Relaxed structures: Al

Films of Al with (10-10) faces were cut to different thicknesses. Each has the bulk's composition, and bare surfaces. The in-plane lattice was held at the bulk's, and all atoms relaxed.

The (10-10) surface of Al (P63/mmc), 4.9 Å film, relaxed in PBE (ABINIT):
4
Lattice="2.8312 0 0 0 4.7911 0 0 0 16.2988" pbc="T T F"
Al 0 1.198 6.911
Al 1.416 3.593 6.911
Al 1.416 1.198 9.388
Al 0 3.593 9.388

The (10-10) surface of Al (P63/mmc), 7.4 Å film, relaxed in PBE (ABINIT):
6
Lattice="2.8312 0 0 0 4.7911 0 0 0 18.7728" pbc="T T F"
Al 1.416 3.593 6.534
Al 0 1.198 7.21
Al 0 3.593 9.018
Al 1.416 1.198 9.755
Al 1.416 3.593 11.563
Al 0 1.198 12.239
